Tetragonal EuRh2SiP from first principles

The starting structure is that of CePt2P2 (I4/mmm), with Ce replaced by Eu, the P on one of its sites replaced by Si, and Pt replaced by Rh.

VASP relaxed the atoms and the lattice in PBE+U, with PBE PAW potentials (Si, P, Rh_pv, Eu), a 520 eV cutoff, Gaussian smearing of 0.1 eV, U = 6 eV on Eu f and 5×5×5 k-points along the computed cell's own vectors. The spins are collinear and spin–orbit coupling is left out, so no moment has an orbital part. An atom's moment is the part within a sphere round it, so the atoms' moments needn't add up to the cell's. In a test, a search of spin orders like the one below ended with antiparallel spins for three in four known antiferromagnets, and with parallel ones for seven in eight ferromagnets.

Computing times, on virtual CPUs of a shared server
Method | k-points | Work | Runs | Total CPU time
PBE+U (VASP) | 5×5×5 | 1 cell of 20 atoms, relaxed | 11 | 68 h
A total includes any relaxation, mostly from another method's geometry, and further runs for band edges, spin states, other properties or references, whose cells and meshes can differ.

The PBE+U formation energy is against the pure elements, each relaxed by the same method, and has no fitted corrections. In a test on known compounds, such values lay typically 0.05 eV per atom from measured enthalpies, and over 0.18 in one case of ten. It doesn't show whether the crystal is stable against other compounds.

The crystal is tetragonal (I4/mmm). Its 20-atom cell in POSCAR format:
EuRh2SiP
1.0
4.2749 4.2749 0
-4.2749 4.2749 0
-2.1374 2.1374 9.5418
Si P Rh Eu
4 4 8 4
Direct
0.5 0.4321 0.1358
0.5 0.5679 0.8642
0 0.9321 0.1358
0 0.0679 0.8642
0.25 0 0.5
0.75 0 0.5
0.75 0.5 0.5
0.25 0.5 0.5
0.5 0.3034 0.3933
0.5 0.6966 0.6067
0.75 0.75 0
0.75 0.25 0
0 0.8034 0.3933
0 0.1966 0.6067
0.25 0.25 0
0.25 0.75 0
0.5 0.1273 0.7454
0.5 0.8727 0.2546
0 0.6273 0.7454
0 0.3727 0.2546

Spin moments in μB, in the same order of atoms:
PBE+U: 0.00 0.00 0.00 0.00 0.00 0.00 0.00 0.00 0.00 0.00 0.00 0.00 0.00 0.00 0.00 0.00 6.65 −6.65 −6.65 6.65

Property | Method and value
Net spin moment of the 20-atom cell | PBE+U gives 0.00 μB
Formation energy | PBE+U gives −0.825 eV/atom
Volume | PBE+U gives 17.44 Å³ per atom

In PBE+U the state given has antiparallel spins that cancel, and no gap or one of under 0.1 eV. Its spins started with sizes of 7 μB on Eu. The cell was doubled to hold this order. The crystal was first relaxed from a start with parallel spins, and two other patterns of signs were then tried at that geometry. The lower lay 4 meV per atom of Eu below the first state, so it was relaxed in its turn and is the one given. The first had parallel spins, with a net moment of 27.77 μB for this cell. So small a difference leaves the true order open. The relaxation kept the symmetry of the atoms and their starting spins. Any distortions of under 0.02 Å were then averaged out.